Relaxed structures: LiNbIrAl

In LiNbIrAl, every Al atom was replaced by Ga, In or Tl. Each began in the structure of LiNbIrAl, and the atoms and the lattice relaxed within its symmetry.

LiNbIrAl (F-43m), relaxed in WC (Quantum ESPRESSO):
{"group": "F-43m", "cell": {"a": 6.127}, "sites": [["Al", "4d", 0.25, 0.25, 0.75], ["Ir", "4b", 0, 0, 0.5], ["Li", "4a", 0, 0, 0], ["Nb", "4c", 0.25, 0.25, 0.25]]}

LiNbIrAl (F-43m), relaxed in HSE12 (VASP):
{"group": "F-43m", "cell": {"a": 6.101}, "sites": [["Al", "4d", 0.25, 0.25, 0.75], ["Ir", "4b", 0, 0, 0.5], ["Li", "4a", 0, 0, 0], ["Nb", "4c", 0.25, 0.25, 0.25]]}

LiNbIrAl (F-43m), relaxed in vdW-DF-C09 (SIESTA):
{"group": "F-43m", "cell": {"a": 6.134}, "sites": [["Al", "4d", 0.25, 0.25, 0.75], ["Ir", "4b", 0, 0, 0.5], ["Li", "4a", 0, 0, 0], ["Nb", "4c", 0.25, 0.25, 0.25]]}

LiNbIrGa (F-43m), relaxed in PBEsol (GPAW):
{"group": "F-43m", "cell": {"a": 6.103}, "sites": [["Ga", "4d", 0.25, 0.25, 0.75], ["Ir", "4b", 0, 0, 0.5], ["Li", "4a", 0, 0, 0], ["Nb", "4c", 0.25, 0.25, 0.25]]}

LiNbIrGa (F-43m), relaxed in HSE06 (VASP):
{"group": "F-43m", "cell": {"a": 6.107}, "sites": [["Ga", "4d", 0.25, 0.25, 0.75], ["Ir", "4b", 0, 0, 0.5], ["Li", "4a", 0, 0, 0], ["Nb", "4c", 0.25, 0.25, 0.25]]}

LiNbIrGa (F-43m), relaxed in HSE12 (VASP):
{"group": "F-43m", "cell": {"a": 6.095}, "sites": [["Ga", "4d", 0.25, 0.25, 0.75], ["Ir", "4b", 0, 0, 0.5], ["Li", "4a", 0, 0, 0], ["Nb", "4c", 0.25, 0.25, 0.25]]}

LiNbIrGa (F-43m), relaxed in vdW-DF-C09 (SIESTA):
{"group": "F-43m", "cell": {"a": 6.119}, "sites": [["Ga", "4d", 0.25, 0.25, 0.75], ["Ir", "4b", 0, 0, 0.5], ["Li", "4a", 0, 0, 0], ["Nb", "4c", 0.25, 0.25, 0.25]]}

LiNbIrIn (F-43m), relaxed in PBEsol (GPAW):
{"group": "F-43m", "cell": {"a": 6.291}, "sites": [["In", "4d", 0.25, 0.25, 0.75], ["Ir", "4b", 0, 0, 0.5], ["Li", "4a", 0, 0, 0], ["Nb", "4c", 0.25, 0.25, 0.25]]}

LiNbIrIn (F-43m), relaxed in HSE06 (VASP):
{"group": "F-43m", "cell": {"a": 6.305}, "sites": [["In", "4d", 0.25, 0.25, 0.75], ["Ir", "4b", 0, 0, 0.5], ["Li", "4a", 0, 0, 0], ["Nb", "4c", 0.25, 0.25, 0.25]]}

LiNbIrIn (F-43m), relaxed in HSE12 (VASP):
{"group": "F-43m", "cell": {"a": 6.291}, "sites": [["In", "4d", 0.25, 0.25, 0.75], ["Ir", "4b", 0, 0, 0.5], ["Li", "4a", 0, 0, 0], ["Nb", "4c", 0.25, 0.25, 0.25]]}

LiNbIrIn (F-43m), relaxed in vdW-DF-C09 (SIESTA):
{"group": "F-43m", "cell": {"a": 6.316}, "sites": [["In", "4d", 0.25, 0.25, 0.75], ["Ir", "4b", 0, 0, 0.5], ["Li", "4a", 0, 0, 0], ["Nb", "4c", 0.25, 0.25, 0.25]]}

LiNbIrTl (F-43m), relaxed in PBEsol (GPAW):
{"group": "F-43m", "cell": {"a": 6.34}, "sites": [["Ir", "4b", 0, 0, 0.5], ["Li", "4a", 0, 0, 0], ["Nb", "4c", 0.25, 0.25, 0.25], ["Tl", "4d", 0.25, 0.25, 0.75]]}

LiNbIrTl (F-43m), relaxed in WC (Quantum ESPRESSO):
{"group": "F-43m", "cell": {"a": 6.363}, "sites": [["Ir", "4b", 0, 0, 0.5], ["Li", "4a", 0, 0, 0], ["Nb", "4c", 0.25, 0.25, 0.25], ["Tl", "4d", 0.25, 0.25, 0.75]]}

LiNbIrTl (F-43m), relaxed in HSE06 (VASP):
{"group": "F-43m", "cell": {"a": 6.352}, "sites": [["Ir", "4b", 0, 0, 0.5], ["Li", "4a", 0, 0, 0], ["Nb", "4c", 0.25, 0.25, 0.25], ["Tl", "4d", 0.25, 0.25, 0.75]]}

LiNbIrTl (F-43m), relaxed in HSE12 (VASP):
{"group": "F-43m", "cell": {"a": 6.337}, "sites": [["Ir", "4b", 0, 0, 0.5], ["Li", "4a", 0, 0, 0], ["Nb", "4c", 0.25, 0.25, 0.25], ["Tl", "4d", 0.25, 0.25, 0.75]]}

LiNbIrTl (F-43m), relaxed in vdW-DF-C09 (SIESTA):
{"group": "F-43m", "cell": {"a": 6.369}, "sites": [["Ir", "4b", 0, 0, 0.5], ["Li", "4a", 0, 0, 0], ["Nb", "4c", 0.25, 0.25, 0.25], ["Tl", "4d", 0.25, 0.25, 0.75]]}

LiNbIrTl (F-43m), held on the lattice of LiNbIrAl, relaxed in PBEsol (GPAW):
{"group": "F-43m", "cell": {"a": 6.115}, "sites": [["Ir", "4b", 0, 0, 0.5], ["Li", "4a", 0, 0, 0], ["Nb", "4c", 0.25, 0.25, 0.25], ["Tl", "4d", 0.25, 0.25, 0.75]]}

LiNbIrTl (F-43m), held on the lattice of LiNbIrAl, relaxed in r2SCAN (GPAW):
{"group": "F-43m", "cell": {"a": 6.142}, "sites": [["Ir", "4b", 0, 0, 0.5], ["Li", "4a", 0, 0, 0], ["Nb", "4c", 0.25, 0.25, 0.25], ["Tl", "4d", 0.25, 0.25, 0.75]]}

LiNbIrTl (F-43m), held on the lattice of LiNbIrAl, relaxed in HSE06 (VASP):
{"group": "F-43m", "cell": {"a": 6.113}, "sites": [["Ir", "4b", 0, 0, 0.5], ["Li", "4a", 0, 0, 0], ["Nb", "4c", 0.25, 0.25, 0.25], ["Tl", "4d", 0.25, 0.25, 0.75]]}

LiNbIrTl (F-43m), held on the lattice of LiNbIrAl, relaxed in HSE12 (VASP):
{"group": "F-43m", "cell": {"a": 6.101}, "sites": [["Ir", "4b", 0, 0, 0.5], ["Li", "4a", 0, 0, 0], ["Nb", "4c", 0.25, 0.25, 0.25], ["Tl", "4d", 0.25, 0.25, 0.75]]}

LiNbIrTl (F-43m), held on the lattice of LiNbIrAl, relaxed in vdW-DF-C09 (SIESTA):
{"group": "F-43m", "cell": {"a": 6.134}, "sites": [["Ir", "4b", 0, 0, 0.5], ["Li", "4a", 0, 0, 0], ["Nb", "4c", 0.25, 0.25, 0.25], ["Tl", "4d", 0.25, 0.25, 0.75]]}
